Relaxed structures: CaO

In CaO, a fraction x of the Ca atoms was replaced by Mg. Every composition used one cell of 8 atoms with 4 of these sites, and the atoms and the lattice relaxed.

CaO (Fm-3m), relaxed in PBE (Quantum ESPRESSO):
{"group": "Fm-3m", "cell": {"a": 4.825}, "sites": [["Ca", "4a", 0, 0, 0], ["O", "4b", 0, 0, 0.5]]}

Ca3MgO4 (Pm-3m), unstable to distortion according to a learned potential, relaxed in PBE (Quantum ESPRESSO):
{"group": "Pm-3m", "cell": {"a": 4.717}, "sites": [["Ca", "3c", 0, 0.5, 0.5], ["Mg", "1a", 0, 0, 0], ["O", "1b", 0.5, 0.5, 0.5], ["O", "3d", 0, 0, 0.5]]}

CaMgO2 (P4/mmm), relaxed in PBE (Quantum ESPRESSO):
{"group": "P4/mmm", "cell": {"a": 3.248, "c": 4.586}, "sites": [["Ca", "1d", 0.5, 0.5, 0.5], ["Mg", "1a", 0, 0, 0], ["O", "1b", 0, 0, 0.5], ["O", "1c", 0.5, 0.5, 0]]}

CaMg3O4 (Pm-3m), relaxed in PBE (Quantum ESPRESSO):
{"group": "Pm-3m", "cell": {"a": 4.439}, "sites": [["Ca", "1b", 0.5, 0.5, 0.5], ["Mg", "3d", 0, 0, 0.5], ["O", "1a", 0, 0, 0], ["O", "3c", 0, 0.5, 0.5]]}
